Relaxed structures: V2GaC

Superlattices of V2GaC and V2InC were built with (0001) interfaces. Each has n planes of Ga and then n of In, and n was varied. Each stands free: its atoms and lattice relaxed, so the two kinds of layer share one in-plane lattice. The two pure crystals are given unstrained, in the same structure.

V4InGaC2 (P-6m2), 1 + 1 superlattice, relaxed in r2SCAN (VASP):
{"group": "P-6m2", "cell": {"a": 2.968, "c": 13.152}, "sites": [["C", "2i", "2/3", "1/3", 0.2593], ["Ga", "1d", "1/3", "2/3", 0.5], ["In", "1a", 0, 0, 0], ["V", "2g", 0, 0, 0.3418], ["V", "2h", "1/3", "2/3", 0.1785]]}

V4InGaC2 (P-6m2), 1 + 1 superlattice, relaxed in PBEsol (VASP):
{"group": "P-6m2", "cell": {"a": 2.948, "c": 13.075}, "sites": [["C", "2i", "2/3", "1/3", 0.2591], ["Ga", "1d", "1/3", "2/3", 0.5], ["In", "1a", 0, 0, 0], ["V", "2g", 0, 0, 0.3415], ["V", "2h", "1/3", "2/3", 0.1781]]}

V4InGaC2 (P-3m1), 2 + 2 superlattice, relaxed in PBEsol (VASP):
{"group": "P-3m1", "cell": {"a": 2.949, "c": 26.126}, "sites": [["C", "1a", 0, 0, 0], ["C", "1b", 0, 0, 0.5], ["C", "2c", 0, 0, 0.2594], ["Ga", "2d", "1/3", "2/3", 0.3798], ["In", "2d", "1/3", "2/3", 0.8702], ["V", "2d", "1/3", "2/3", 0.0406], ["V", "2d", "1/3", "2/3", 0.2189], ["V", "2d", "1/3", "2/3", 0.5412], ["V", "2d", "1/3", "2/3", 0.6994]]}

V4InGaC2 (P-6m2), 3 + 3 superlattice, relaxed in r2SCAN (VASP):
{"group": "P-6m2", "cell": {"a": 2.968, "c": 39.427}, "sites": [["C", "2i", "2/3", "1/3", 0.0866], ["C", "2i", "2/3", "1/3", 0.2598], ["C", "2i", "2/3", "1/3", 0.4199], ["Ga", "1b", 0, 0, 0.5], ["Ga", "2h", "1/3", "2/3", 0.3399], ["In", "1c", "1/3", "2/3", 0], ["In", "2g", 0, 0, 0.1733], ["V", "2g", 0, 0, 0.0596], ["V", "2g", 0, 0, 0.2873], ["V", "2g", 0, 0, 0.3925], ["V", "2h", "1/3", "2/3", 0.1137], ["V", "2h", "1/3", "2/3", 0.2328], ["V", "2h", "1/3", "2/3", 0.4474]]}

V4InGaC2 (P-6m2), 3 + 3 superlattice, relaxed in PBEsol (VASP):
{"group": "P-6m2", "cell": {"a": 2.948, "c": 39.201}, "sites": [["C", "2i", "2/3", "1/3", 0.0865], ["C", "2i", "2/3", "1/3", 0.2595], ["C", "2i", "2/3", "1/3", 0.4199], ["Ga", "1b", 0, 0, 0.5], ["Ga", "2h", "1/3", "2/3", 0.3398], ["In", "1c", "1/3", "2/3", 0], ["In", "2g", 0, 0, 0.1731], ["V", "2g", 0, 0, 0.0594], ["V", "2g", 0, 0, 0.287], ["V", "2g", 0, 0, 0.3925], ["V", "2h", "1/3", "2/3", 0.1136], ["V", "2h", "1/3", "2/3", 0.2325], ["V", "2h", "1/3", "2/3", 0.4473]]}

V2InC (P63/mmc), relaxed in r2SCAN (VASP):
{"group": "P6_3/mmc", "cell": {"a": 3.009, "c": 13.535}, "sites": [["C", "2a", 0, 0, 0], ["In", "2c", "1/3", "2/3", 0.25], ["V", "4f", "1/3", "2/3", 0.5777]]}
